Relaxed structures: SnSSe

In strained SnSSe, one Se atom in 8 was replaced by P, Cl or Bi. All runs used one cell of 24 atoms, in which the atoms and the lattice normal to the strained plane relaxed.

SnSSe (P-3m1), under -0.8% of biaxial strain in the (0001) plane (on the ordered crystal's own axes), relaxed in PBE+D3(BJ):
{"group": "P-3m1", "cell": {"a": 3.725, "c": 11.903}, "sites": [["S", "2d", "1/3", "2/3", 0.1163], ["Se", "2d", "1/3", "2/3", 0.6242], ["Sn", "2c", 0, 0, 0.2394]]}

P substituting for Se in SnSSe (P-3m1), under -0.8% of biaxial strain in the (0001) plane (on the ordered crystal's own axes), 1 in 8, spin-polarized, relaxed in PBE+D3(BJ):
{"group": "P3m1", "cell": {"a": 7.45, "c": 11.872}, "sites": [["P", "1a", 0, 0, 0.376], ["S", "1a", 0, 0, 0.8829], ["S", "1c", "2/3", "1/3", 0.1231], ["S", "3d", 0.1687, 0.3375, 0.1143], ["S", "3d", 0.5002, 0.0004, 0.8825], ["Se", "1c", "2/3", "1/3", 0.6219], ["Se", "3d", 0.0031, 0.5016, 0.3801], ["Se", "3d", 0.1662, 0.3323, 0.6217], ["Sn", "1b", "1/3", "2/3", 0.239], ["Sn", "1b", "1/3", "2/3", 0.7589], ["Sn", "3d", 0.3252, 0.1626, 0.2413], ["Sn", "3d", 0.3335, 0.1667, 0.7594]]}

Cl substituting for Se in SnSSe (P-3m1), under -0.8% of biaxial strain in the (0001) plane (on the ordered crystal's own axes), 1 in 8, relaxed in PBE+D3(BJ):
{"group": "P3m1", "cell": {"a": 7.45, "c": 11.968}, "sites": [["Cl", "1a", 0, 0, 0.3729], ["S", "1a", 0, 0, 0.8836], ["S", "1c", "2/3", "1/3", 0.109], ["S", "3d", 0.0016, 0.5008, 0.8833], ["S", "3d", 0.1644, 0.3288, 0.1201], ["Se", "1c", "2/3", "1/3", 0.6255], ["Se", "3d", 0.1658, 0.3316, 0.624], ["Se", "3d", 0.5004, 0.0007, 0.3783], ["Sn", "1b", "1/3", "2/3", 0.2429], ["Sn", "1b", "1/3", "2/3", 0.7587], ["Sn", "3d", 0.3332, 0.1666, 0.7611], ["Sn", "3d", 0.3453, 0.1727, 0.2357]]}

Bi substituting for Se in SnSSe (P-3m1), under -0.8% of biaxial strain in the (0001) plane (on the ordered crystal's own axes), 1 in 8, relaxed in PBE+D3(BJ):
{"group": "P3m1", "cell": {"a": 7.45, "c": 12.086}, "sites": [["Bi", "1a", 0, 0, 0.4259], ["S", "1a", 0, 0, 0.8769], ["S", "1c", "2/3", "1/3", 0.1175], ["S", "3d", 0.171, 0.342, 0.1128], ["S", "3d", 0.5044, 0.0088, 0.8815], ["Se", "1c", "2/3", "1/3", 0.621], ["Se", "3d", 0.0001, 0.5, 0.3761], ["Se", "3d", 0.1707, 0.3414, 0.6225], ["Sn", "1b", "1/3", "2/3", 0.2416], ["Sn", "1b", "1/3", "2/3", 0.7715], ["Sn", "3d", 0.3301, 0.1651, 0.2331], ["Sn", "3d", 0.3337, 0.1669, 0.7559]]}
